Crystal record: Fe4IrCuGe2 (P-4m2)

This crystal was derived from Fe4IrCoGe2 (P-4m2) by replacing Co by Cu.

Method
PBEsol: plane-wave DFT (our DFT code), gave the structure
HSE06: hybrid DFT (our DFT code), at the PBEsol geometry
MACE-MPA-0: machine-learned potential, relaxed for itself
OFR2: meta-GGA DFT (VASP), at the PBEsol geometry

Computing times, on virtual CPUs of a shared AMD EPYC server
Method | k-points | One run
PBEsol (our DFT code) | 9×9×6 | 2 min on 1 CPU
OFR2 (VASP) | 9×9×6 | not given
HSE06 (our DFT code) | 7×7×5 | 81 s on 8 CPUs
HISS (our DFT code) | 7×7×5 | 1.9 min on 8 CPUs
MACE-MPA-0 | n/a | under 1 s on 1 CPU
PBEsol+DMFT (w2dynamics) | 12×12×8 | not given
One run is the wall time to compute the 8-atom cell from scratch, at fixed geometry with those k-points, plus any analysis of its bands, orbitals and charges, which differs between methods. DMFT's k-points and times are for primitive cells, which can have fewer atoms, and one run covers its bands and all the iterations of its loop.

The cell's proportions changed by 32% as it relaxed. HSE06 tends to make a metal's bands too wide and its moments too large, so a GGA is often nearer to measurement. OFR2 is an orbital-free form of r2SCAN, made for metals, which takes the density's Laplacian in place of the kinetic energy density. The density of states is a broadened average over interpolated bands, and can be 20% or more from the value at the Fermi level itself. Bulk Fe4IrCuGe2 was computed with parallel spins. At its relaxed geometry under PBEsol, one antiparallel start ends about 55 meV per magnetic atom higher, and no other order was tried.

Structure
The crystal is tetragonal (P-4m2). Its primitive cell in POSCAR format:
Fe4IrCuGe2
1.0
3.6996 0 0
0 3.6996 0
0 0 7.0481
Fe Cu Ge Ir
4 1 2 1
Direct
0 0 0
0.5 0.5 0.5
0 0.5 0.2477
0.5 0 0.7523
0.5 0.5 0
0 0.5 0.7579
0.5 0 0.2421
0 0 0.5

Properties
Formation energy (eV/atom): PBEsol gives −0.052, MACE-MPA-0 gives −0.001
Spin moment per atom (μB): PBEsol gives 1.05, HSE06 gives 1.49, OFR2 gives 1.12
Volume per atom (Å³): PBEsol gives 12.06, MACE-MPA-0 gives 12.72
Bulk modulus (GPa): MACE-MPA-0 gives 155
Density of states at E_F (states/eV per atom): PBEsol gives 0.74, HSE06 gives 0.30, OFR2 gives 0.62

It has no band gap in PBEsol, and the states at the Fermi level are mainly Fe d. It has none in HSE06 or HISS either. r2SCAN in our DFT code has no result, as it relaxes the crystal to another structure. Dynamical mean-field theory (PBEsol+DMFT in w2dynamics; U = 6.6 eV and J = 0.82 eV on Fe d) describes the paramagnet at 600 K. Such results depend on U and J. The paramagnet is a metal whose quasiparticles are damped, so its mass enhancement is rough. It has a mass enhancement of 3.7 and unscreened d moments of up to 1.9 μB.

Stability
At 0 K, MACE-MPA-0 finds a vibration that is very soft or unstable.